Relaxed structures: Mg2Nb2O7

Films of Mg2Nb2O7 with (110) faces were cut to different thicknesses. Each has the bulk's composition, and bare surfaces. Indices refer to the conventional cell of the ordered crystal (C2/m). The in-plane lattice was held at the bulk's, and all atoms relaxed.

The (110) surface of Mg2Nb2O7 (C2/m), 5.2 Å film, relaxed in HSE06:
11
Lattice="5.272 -0.0109 0 -0.6799 5.4319 0 0 0 17.5477" pbc="T T F"
O 1.497 0.995 6.632
O 3.665 3.51 6.621
Nb 2.391 2.421 7.361
Mg -0.164 4.781 7.358
O 1.174 3.525 8.194
O 3.301 1.613 8.774
O -0.524 5.143 9.354
Nb 4.211 0.804 10.187
Mg 0.814 3.887 10.19
O -0.167 2.242 10.915
O 2.258 5.148 10.926

The (110) surface of Mg2Nb2O7 (C2/m), 5.2 Å film, relaxed in PBEsol:
11
Lattice="5.268 0 0 -0.6681 5.4293 0 0 0 17.5477" pbc="T T F"
O 1.495 0.991 6.617
O 3.674 3.519 6.607
Mg -0.163 4.785 7.349
Nb 2.393 2.424 7.355
O 1.173 3.53 8.196
O 3.302 1.619 8.774
O -0.505 5.138 9.352
Nb 4.211 0.814 10.193
Mg 0.831 3.882 10.198
O -0.159 2.248 10.93
O 2.262 5.149 10.941

The (110) surface of Mg2Nb2O7 (C2/m), 5.2 Å film, relaxed in r2SCAN:
11
Lattice="5.2743 -0.01 0 -0.6793 5.4266 0 0 0 17.5477" pbc="T T F"
O 1.488 0.986 6.621
O 3.674 3.516 6.609
Nb 2.391 2.421 7.353
Mg -0.169 4.78 7.355
O 1.17 3.528 8.195
O 3.303 1.612 8.774
O -0.518 5.132 9.352
Nb 4.215 0.803 10.195
Mg 0.822 3.88 10.192
O -0.157 2.248 10.927
O 2.253 5.134 10.939

The (110) surface of Mg2Nb2O7 (C2/m), 10.4 Å film, relaxed in HSE06:
22
Lattice="5.272 -0.0109 0 -0.6799 5.4319 0 0 0 22.7299" pbc="T T F"
O 1.185 1.215 6.67
O 3.327 3.567 6.851
Mg -0.548 5.006 7.293
Nb 2.003 2.556 7.59
O 0.762 3.795 8.195
O 5.002 0.271 9.135
O 2.677 1.671 9.127
Mg 0.355 4.396 10.066
Nb 3.957 1.081 10.409
O 4.69 2.771 10.78
O 2.074 4.934 11
O 4.514 5.341 11.73
O 2.578 2.072 11.95
Nb 3.311 3.763 12.321
Mg 1.641 0.458 12.664
O 4.591 3.173 13.603
O 2.266 4.573 13.595
O 1.234 1.06 14.534
Nb -0.007 2.299 15.14
Mg 1.864 5.281 15.437
O 3.941 1.277 15.879
O 0.811 3.64 16.06

The (110) surface of Mg2Nb2O7 (C2/m), 10.4 Å film, relaxed in PBEsol:
22
Lattice="5.268 0 0 -0.6681 5.4293 0 0 0 22.7299" pbc="T T F"
O 1.165 1.191 6.657
O 3.321 3.535 6.857
Mg -0.571 4.988 7.275
Nb 1.982 2.528 7.603
O 0.741 3.788 8.189
O 4.982 0.295 9.113
O 2.629 1.644 9.156
Mg 0.36 4.422 10.05
Nb 3.953 1.093 10.427
O 4.677 2.809 10.766
O 2.083 4.912 11.008
O 4.522 5.375 11.722
O 2.595 2.049 11.964
Nb 3.319 3.765 12.302
Mg 1.644 0.436 12.68
O 4.644 3.214 13.574
O 2.291 4.562 13.617
O 1.263 1.07 14.541
Nb 0.023 2.329 15.127
Mg 1.907 5.299 15.454
O 3.952 1.323 15.873
O 0.839 3.667 16.073

The (110) surface of Mg2Nb2O7 (C2/m), 10.4 Å film, relaxed in r2SCAN:
22
Lattice="5.2743 -0.01 0 -0.6793 5.4266 0 0 0 22.7299" pbc="T T F"
O 1.165 1.187 6.651
O 3.327 3.531 6.857
Mg -0.571 4.983 7.276
Nb 1.981 2.526 7.596
O 0.744 3.79 8.187
O 4.993 0.279 9.11
O 2.62 1.633 9.154
Mg 0.356 4.418 10.048
Nb 3.96 1.083 10.414
O 4.679 2.797 10.753
O 2.072 4.901 11.008
O 4.52 5.366 11.721
O 2.593 2.043 11.977
Nb 3.312 3.758 12.316
Mg 1.642 0.433 12.682
O 4.652 3.207 13.576
O 2.279 4.562 13.62
O 1.254 1.06 14.543
Nb 0.017 2.324 15.134
Mg 1.89 5.294 15.454
O 3.945 1.309 15.873
O 0.833 3.664 16.079

The (110) surface of Mg2Nb2O7 (C2/m), 15.5 Å film, relaxed in HSE06:
33
Lattice="5.272 -0.0109 0 -0.6799 5.4319 0 0 0 27.9121" pbc="T T F"
O 0.947 1.462 6.718
O 3.047 3.893 6.823
Mg 4.48 5.256 7.354
Nb 1.764 2.843 7.583
O 0.486 4.006 8.252
O 2.552 2.022 9.09
O 4.755 0.438 9.224
Mg 0.062 4.505 10.162
Nb 3.662 1.289 10.429
O 4.517 2.864 10.991
O 1.735 5.275 11.01
O 4.879 0.002 11.821
O 2.203 2.438 11.874
Nb 3.004 3.996 12.494
Mg 1.292 0.82 12.551
O 1.848 4.928 13.571
O 3.967 3.231 13.956
O 0.814 1.545 14.341
Mg 2.049 0.221 15.361
Nb 4.929 2.466 15.418
O 0.458 4.035 16.038
O 3.735 1.029 16.091
O 0.926 1.198 16.903
O 3.417 3.598 16.921
Nb 4.272 5.173 17.483
Mg 2.599 1.968 17.751
O 3.859 0.592 18.688
O 0.11 4.451 18.822
O 2.175 2.467 19.66
Nb 0.897 3.63 20.33
Mg 3.453 1.207 20.559
O 4.886 2.569 21.089
O 1.714 5.011 21.194

The (110) surface of Mg2Nb2O7 (C2/m), 15.5 Å film, relaxed in PBEsol:
33
Lattice="5.268 0 0 -0.6681 5.4293 0 0 0 27.9121" pbc="T T F"
O 1.088 1.26 6.707
O 3.202 3.707 6.729
Mg 4.613 5.066 7.313
Nb 1.922 2.671 7.534
O 0.646 3.834 8.217
O 2.742 1.914 9.058
O 4.819 0.144 9.199
Mg 0.199 4.265 10.148
Nb 3.807 1.119 10.402
O 4.878 2.523 10.938
O 1.795 5.156 11.046
O 2.387 2.362 11.808
O 4.274 5.239 11.825
Mg 1.305 0.822 12.485
Nb 2.951 3.986 12.529
O 1.771 4.873 13.63
O 3.97 3.239 13.956
O 0.902 1.605 14.282
Mg 2.036 0.225 15.428
Nb -0.278 2.491 15.383
O 3.667 1.238 16.087
O 0.286 4.115 16.104
O 0.878 1.321 16.866
O 3.063 3.954 16.974
Nb 4.133 5.358 17.511
Mg 2.474 2.212 17.764
O 3.79 0.904 18.713
O -0.069 4.564 18.854
O 2.027 2.643 19.695
Nb 0.75 3.807 20.378
Mg 3.328 1.411 20.599
O 4.738 2.77 21.183
O 1.585 5.217 21.205

The (110) surface of Mg2Nb2O7 (C2/m), 15.5 Å film, relaxed in r2SCAN:
33
Lattice="5.2743 -0.01 0 -0.6793 5.4266 0 0 0 27.9121" pbc="T T F"
O 0.935 1.445 6.69
O 3.044 3.891 6.806
Mg 4.468 5.25 7.336
Nb 1.753 2.832 7.568
O 0.466 3.998 8.241
O 2.539 2.009 9.084
O 4.767 0.449 9.208
Mg 0.063 4.511 10.145
Nb 3.666 1.291 10.432
O 4.516 2.885 10.993
O 1.739 5.247 11.003
O 4.88 0.023 11.818
O 2.2 2.415 11.86
Nb 3.001 3.988 12.481
Mg 1.294 0.807 12.555
O 1.836 4.917 13.575
O 3.969 3.229 13.956
O 0.828 1.55 14.337
Mg 2.049 0.233 15.357
Nb 4.936 2.469 15.431
O 3.737 1.008 16.094
O 0.463 4.052 16.052
O 0.925 1.22 16.909
O 3.421 3.572 16.92
Nb 4.271 5.166 17.48
Mg 2.6 1.956 17.767
O 3.85 0.582 18.704
O 0.125 4.458 18.828
O 2.197 2.469 19.671
Nb 0.91 3.635 20.344
Mg 3.47 1.207 20.577
O 4.893 2.566 21.106
O 1.729 5.023 21.222
